Computed properties of VRuMo4N6 (P3m1)

This crystal was modelled from VWMo4N6 (P3m1; itself made from MoN by substitution) by replacing W by Ru.

How was it computed?
The geometry is from PBEsol (VASP, 520 eV cutoff) under symmetry constraints. Values from the machine-learned potential PET-OMat-S follow a separate relaxation.

Computing times, on virtual CPUs of a shared server
Method | k-points | One run
PBEsol (VASP) | 12×12×2 | 2.9 min on 2 CPUs
r2SCAN (VASP) | 12×12×2 | 5.6 min on 2 CPUs
PET-OMat-S | n/a | under 1 s on 1 CPU
One run is the wall time to compute the 12-atom cell from scratch, at fixed geometry with those k-points, plus any analysis of its bands, orbitals and charges, which differs between methods.

A machine-learned potential finds that this structure, once disturbed, distorts and gains at least 5 meV per atom. The density of states is a broadened average over interpolated bands, and can be 20% or more from the value at the Fermi level itself.

What does the calculation predict?
Method | Formation energy (eV/atom) | Volume per atom (Å³) | Bulk modulus (GPa) | Density of states within 0.4 eV of E_F (states/eV per atom)
PBEsol | −0.556 | 9.53 | n/a | 0.58
PET-OMat-S | −0.414 | 9.79 | 326 | n/a

It has no band gap in PBEsol, and the states at the Fermi level are mainly Mo d and Ru d.

What is known of its stability?
At 0 K, PET-OMat-S finds it unstable, with imaginary vibration in a supercell of 48 atoms (down to 108i cm⁻¹).

Where are the atoms?
The crystal is trigonal (P3m1). Its primitive cell in POSCAR format:
VRuMo4N6
1.0
2.8177 0 0
-1.4089 2.4402 0
0 0 16.6399
N V Mo Ru
6 1 4 1
Direct
0.6667 0.3333 0.0904
0.3333 0.6667 0.2421
0.6667 0.3333 0.4134
0.3333 0.6667 0.583
0.6667 0.3333 0.7512
0.3333 0.6667 0.921
0 0 0.1654
0 0 0.0026
0 0 0.3284
0 0 0.4988
0 0 0.6687
0 0 0.8351